Relaxed structures: SrYO2I

Superlattices of SrYO2I and SrYO2Br were built with (001) interfaces. Each has n planes of I and then n of Br, and n was varied. Each stands free: its atoms and lattice relaxed, so the two kinds of layer share one in-plane lattice. The two pure crystals are given unstrained, in the same structure.

Sr2Y2O4IBr (P4mm), 1 + 1 superlattice, unstable to distortion according to a learned potential, relaxed in PBEsol (VASP):
{"group": "P4mm", "cell": {"a": 4.033, "c": 13.062}, "sites": [["Br", "1a", 0, 0, 0.6711], ["I", "1b", 0.5, 0.5, 0.1752], ["O", "2c", 0, 0.5, 0.4152], ["O", "2c", 0, 0.5, 0.9045], ["Sr", "1a", 0, 0, 0.0017], ["Sr", "1b", 0.5, 0.5, 0.5125], ["Y", "1a", 0, 0, 0.3519], ["Y", "1b", 0.5, 0.5, 0.8414]]}

Sr2Y2O4IBr (P4mm), 1 + 1 superlattice, unstable to distortion according to a learned potential, relaxed in r2SCAN (VASP):
{"group": "P4mm", "cell": {"a": 4.076, "c": 13.227}, "sites": [["Br", "1a", 0, 0, 0.6692], ["I", "1b", 0.5, 0.5, 0.1731], ["O", "2c", 0, 0.5, 0.4158], ["O", "2c", 0, 0.5, 0.9041], ["Sr", "1a", 0, 0, 0.0008], ["Sr", "1b", 0.5, 0.5, 0.5126], ["Y", "1a", 0, 0, 0.3546], ["Y", "1b", 0.5, 0.5, 0.843]]}

Sr2Y2O4IBr (P4mm), 2 + 2 superlattice, unstable to distortion according to a learned potential, relaxed in HSE06 (VASP):
{"group": "P4mm", "cell": {"a": 4.073, "c": 26.7}, "sites": [["Br", "1a", 0, 0, 0.8315], ["Br", "1b", 0.5, 0.5, 0.5869], ["I", "1a", 0, 0, 0.339], ["I", "1b", 0.5, 0.5, 0.0836], ["O", "2c", 0, 0.5, 0.205], ["O", "2c", 0, 0.5, 0.4604], ["O", "2c", 0, 0.5, 0.705], ["O", "2c", 0, 0.5, 0.9496], ["Sr", "1a", 0, 0, 0.5081], ["Sr", "1a", 0, 0, 0.9974], ["Sr", "1b", 0.5, 0.5, 0.2528], ["Sr", "1b", 0.5, 0.5, 0.7527], ["Y", "1a", 0, 0, 0.1752], ["Y", "1a", 0, 0, 0.6754], ["Y", "1b", 0.5, 0.5, 0.4306], ["Y", "1b", 0.5, 0.5, 0.9199]]}

Sr2Y2O4IBr (P4mm), 2 + 2 superlattice, unstable to distortion according to a learned potential, relaxed in PBEsol (VASP):
{"group": "P4mm", "cell": {"a": 4.033, "c": 26.114}, "sites": [["Br", "1a", 0, 0, 0.8328], ["Br", "1b", 0.5, 0.5, 0.5882], ["I", "1a", 0, 0, 0.3402], ["I", "1b", 0.5, 0.5, 0.0848], ["O", "2c", 0, 0.5, 0.2049], ["O", "2c", 0, 0.5, 0.4603], ["O", "2c", 0, 0.5, 0.705], ["O", "2c", 0, 0.5, 0.9495], ["Sr", "1a", 0, 0, 0.509], ["Sr", "1a", 0, 0, 0.9982], ["Sr", "1b", 0.5, 0.5, 0.2536], ["Sr", "1b", 0.5, 0.5, 0.7536], ["Y", "1a", 0, 0, 0.1733], ["Y", "1a", 0, 0, 0.6735], ["Y", "1b", 0.5, 0.5, 0.4287], ["Y", "1b", 0.5, 0.5, 0.918]]}

Sr2Y2O4IBr (P4mm), 2 + 2 superlattice, unstable to distortion according to a learned potential, relaxed in r2SCAN (VASP):
{"group": "P4mm", "cell": {"a": 4.076, "c": 26.453}, "sites": [["Br", "1a", 0, 0, 0.8316], ["Br", "1b", 0.5, 0.5, 0.5876], ["I", "1a", 0, 0, 0.3395], ["I", "1b", 0.5, 0.5, 0.0836], ["O", "2c", 0, 0.5, 0.2049], ["O", "2c", 0, 0.5, 0.4609], ["O", "2c", 0, 0.5, 0.705], ["O", "2c", 0, 0.5, 0.9491], ["Sr", "1a", 0, 0, 0.5093], ["Sr", "1a", 0, 0, 0.9974], ["Sr", "1b", 0.5, 0.5, 0.2534], ["Sr", "1b", 0.5, 0.5, 0.7533], ["Y", "1a", 0, 0, 0.1743], ["Y", "1a", 0, 0, 0.6745], ["Y", "1b", 0.5, 0.5, 0.4303], ["Y", "1b", 0.5, 0.5, 0.9185]]}

SrYO2Br (I4mm), unstable to distortion according to a learned potential, relaxed in PBEsol (VASP):
{"group": "I4mm", "cell": {"a": 4.001, "c": 12.829}, "sites": [["Br", "2a", 0, 0, 0.3282], ["O", "4b", 0, 0.5, 0.09], ["Sr", "2a", 0, 0, 0.9898], ["Y", "2a", 0, 0, 0.6554]]}

SrYO2Br (I4mm), unstable to distortion according to a learned potential, relaxed in r2SCAN (VASP):
{"group": "I4mm", "cell": {"a": 4.042, "c": 12.969}, "sites": [["Br", "2a", 0, 0, 0.3301], ["O", "4b", 0, 0.5, 0.0899], ["Sr", "2a", 0, 0, 0.99], ["Y", "2a", 0, 0, 0.6535]]}
